Computed properties of In3Ga4AsSb6 (R3m)

The starting structure is that of GaSb (F-43m), with 3/7 of the Ga replaced by In and 1/7 of the Sb replaced by As in one ordered arrangement.

Method
The geometry is from r2SCAN (VASP, 520 eV cutoff) under symmetry constraints. Values from PBEsol (VASP) and the machine-learned potential SevenNet-l3i5 follow a separate relaxation.

Computing times, on virtual CPUs of a shared Intel Xeon server
Method | k-points | One run
r2SCAN (VASP) | 8×8×8 | 9.8 min on 16 CPUs
PBEsol (VASP) | 8×8×8 | 4.6 min on 16 CPUs
HSE06 (VASP) | 4×4×4 | 2 h on 16 CPUs
SevenNet-l3i5 | n/a | under 1 s on 1 CPU
One run is the wall time to compute the 14-atom cell from scratch, at fixed geometry with those k-points, plus any analysis of its bands, orbitals and charges, which differs between methods.

Structure
The crystal is trigonal, R3m (No. 160, hexagonal axes), with a = 4.424 Å, c = 76.123 Å. Its sites are Ga 3a (0, 0, 0.2825), 3a (0, 0, 0.8567), 3a (0, 0, 0.1439), 3a (0, 0, 0.4311); As 3a (0, 0, 0.6070); In 3a (0, 0, 0.9982), 3a (0, 0, 0.5723), 3a (0, 0, 0.7161); Sb 3a (0, 0, 0.3175), 3a (0, 0, 0.8915), 3a (0, 0, 0.1789), 3a (0, 0, 0.4661), 3a (0, 0, 0.7532), 3a (0, 0, 0.0352).

Stability
At 0 K, SevenNet-l3i5 finds no imaginary vibration in a supercell of 56 atoms.

Properties
Property | r2SCAN | PBEsol | SevenNet-l3i5
Formation energy (eV/atom) | −0.213 | −0.080 | −0.118
Volume per atom (Å³) | 30.72 | 30.33 | 31.89
Bulk modulus (GPa) | n/a | n/a | 31

It has no band gap in r2SCAN. r2SCAN-L in the program VASP has no result, as it failed a test of convergence.